Monoclinic MgCdZn2Te2S2 from first principles

MgCdZn2Te2S2 was modelled from MgCdZn2O4 (P-42m; itself made from ZnO by substitution) by replacing O by S, then replacing 50% of the S by Te in an ordered pattern.

Our DFT code relaxed the cell in r2SCAN, with our DFT code's soft PAW datasets, plane waves to 500 eV, Gaussian smearing of 0.02 eV. That geometry also served for G0W0@r2SCAN (VASP). A copy was also relaxed with PBEsol (our DFT code).

Computing times, on virtual CPUs of a shared AMD EPYC server
Method | k-points | One run
r2SCAN (our DFT code) | 5×5×5 | 1.8 min on 1 CPU
PBEsol (our DFT code) | 5×5×5 | 67 s on 1 CPU
r2SCAN+D3(BJ) (our DFT code) | 5×5×5 | 51 s on 1 CPU
LMBJ (VASP) | 5×5×5 | not given
HISS (our DFT code) | 3×3×3 | 84 s on 1 CPU
HSE06 (VASP) | 3×3×3 | not given
G0W0@r2SCAN (VASP) | 3×3×3 | not given
evGW@r2SCAN (VASP) | 2×2×2 | not given
One run is the wall time to compute the 8-atom cell from scratch, at fixed geometry with those k-points, plus any analysis of its bands, orbitals and charges, which differs between methods.

The G0W0@r2SCAN gap is rough, as its basis and k-mesh aren't fully converged. Spin-orbit coupling is left out of the properties listed below, though the crystal holds Te. The formation energy's elemental references include the S8 molecule.

data_MgCdZn2Te2S2
_symmetry_space_group_name_H-M 'P2'
_symmetry_Int_Tables_number 3
_cell_length_a 5.937
_cell_length_b 5.872
_cell_length_c 6.02
_cell_angle_alpha 90
_cell_angle_beta 90.09
_cell_angle_gamma 90
loop_
_atom_site_label
_atom_site_fract_x
_atom_site_fract_y
_atom_site_fract_z
Te1 0.2422 0.2468 0.2632
S1 0.2466 0.7566 0.727
Mg1 0 0.9544 0
Zn1 0.5 0.9757 0.5
Zn2 0 0.5334 0.5
Cd1 0.5 0.5297 0

Property | r2SCAN | G0W0@r2SCAN | PBEsol
Band gap (eV) | 1.47 | 2.18 | 0.97
Formation energy (eV/atom) | −0.835 | n/a | −0.653
Volume per atom (Å³) | 26.24 | n/a | 25.67
Mean static permittivity | 9.5 | n/a | n/a

In r2SCAN the gap is direct; the valence edge is mainly Te p. evGW@r2SCAN tends to overestimate gaps. The self-consistent evGW@r2SCAN in the program VASP gives a band gap of 2.33 eV.

At 0 K, r2SCAN finds no imaginary vibration at the zone centre. Its r2SCAN energy of mixing from MgCdZn2S4 and MgCdZn2Te4 in the P-42m structure is +53 meV/atom.